Relaxed structures: Ag3In

A uniaxial stress strained Ag3In along [001]. Positive strain is tensile. The atoms and the rest of the lattice relaxed, so that the only stress is the imposed one.

Ag3In (Pm-3m), +1% uniaxial strain along [001], relaxed in PBE (doubtful: the k-mesh, or the interpolation on it, may be too coarse):
{"group": "P4/mmm", "cell": {"a": 4.211, "c": 4.279}, "sites": [["Ag", "1c", 0.5, 0.5, 0], ["Ag", "2e", 0, 0.5, 0.5], ["In", "1a", 0, 0, 0]]}

Ag3In (Pm-3m), +2% uniaxial strain along [001], relaxed in PBE (doubtful: the k-mesh, or the interpolation on it, may be too coarse):
{"group": "P4/mmm", "cell": {"a": 4.192, "c": 4.321}, "sites": [["Ag", "1c", 0.5, 0.5, 0], ["Ag", "2e", 0, 0.5, 0.5], ["In", "1a", 0, 0, 0]]}

Ag3In (Pm-3m), +3% uniaxial strain along [001], relaxed in PBE (doubtful: the k-mesh, or the interpolation on it, may be too coarse):
{"group": "P4/mmm", "cell": {"a": 4.176, "c": 4.363}, "sites": [["Ag", "1c", 0.5, 0.5, 0], ["Ag", "2e", 0, 0.5, 0.5], ["In", "1a", 0, 0, 0]]}

Ag3In (Pm-3m), +3% uniaxial strain along [001], other dimensions held, relaxed in PBE:
{"group": "P4/mmm", "cell": {"a": 4.236, "c": 4.363}, "sites": [["Ag", "1c", 0.5, 0.5, 0], ["Ag", "2e", 0, 0.5, 0.5], ["In", "1a", 0, 0, 0]]}
